Monoclinic CaAsN from first principles

The starting structure is a calculated one from the Alexandria database (agm001051511).

The geometry is from PBEsol (Quantum ESPRESSO, 90 Ry cutoff) under symmetry constraints. Values from the machine-learned potential PET-OMAD-S and r2SCAN (VASP) follow a separate relaxation.

Computing times, on virtual CPUs of a shared Intel Xeon server
Method | k-points | One run
PBEsol (Quantum ESPRESSO) | 7×9×7 | 3.3 min on 8 CPUs
r2SCAN (VASP) | 7×9×7 | not given
SCAN+rVV10 (VASP) | 7×9×7 | not given
HSE06 (VASP) | 4×5×4 | not given
PET-OMAD-S | n/a | under 1 s on 1 CPU
One run is the wall time to compute the 6-atom cell from scratch, at fixed geometry with those k-points, plus any analysis of its bands, orbitals and charges, which differs between methods.

data_CaAsN
_symmetry_space_group_name_H-M 'P21/m'
_symmetry_Int_Tables_number 11
_cell_length_a 4.996
_cell_length_b 3.92
_cell_length_c 5.548
_cell_angle_alpha 90
_cell_angle_beta 97.3
_cell_angle_gamma 90
loop_
_atom_site_label
_atom_site_fract_x
_atom_site_fract_y
_atom_site_fract_z
N1 0.2632 0.25 0.6196
Ca1 0.2306 0.75 0.3868
As1 0.6732 0.75 0.053

Ca has 4 N at 2.34 to 2.53 Å.

Property | Method and value
Formation energy (eV/atom) | PBEsol gives −0.739, PET-OMAD-S gives −0.727, r2SCAN gives −0.819
Volume per atom (Å³) | PBEsol gives 17.96, PET-OMAD-S gives 18.00, r2SCAN gives 18.45
Bulk modulus (GPa) | PBEsol gives 66, PET-OMAD-S gives 63, r2SCAN gives 67
Shear modulus (GPa) | PBEsol gives 35, PET-OMAD-S gives 38, r2SCAN gives 37
Debye temperature from elasticity (K) | PBEsol gives 377, PET-OMAD-S gives 389, r2SCAN gives 386
Highest TO phonon at Γ (cm⁻¹) | PBEsol gives 740, PET-OMAD-S gives 746, r2SCAN gives 768

It has no band gap in PBEsol.

At 0 K, PBEsol finds no imaginary vibration at the zone centre.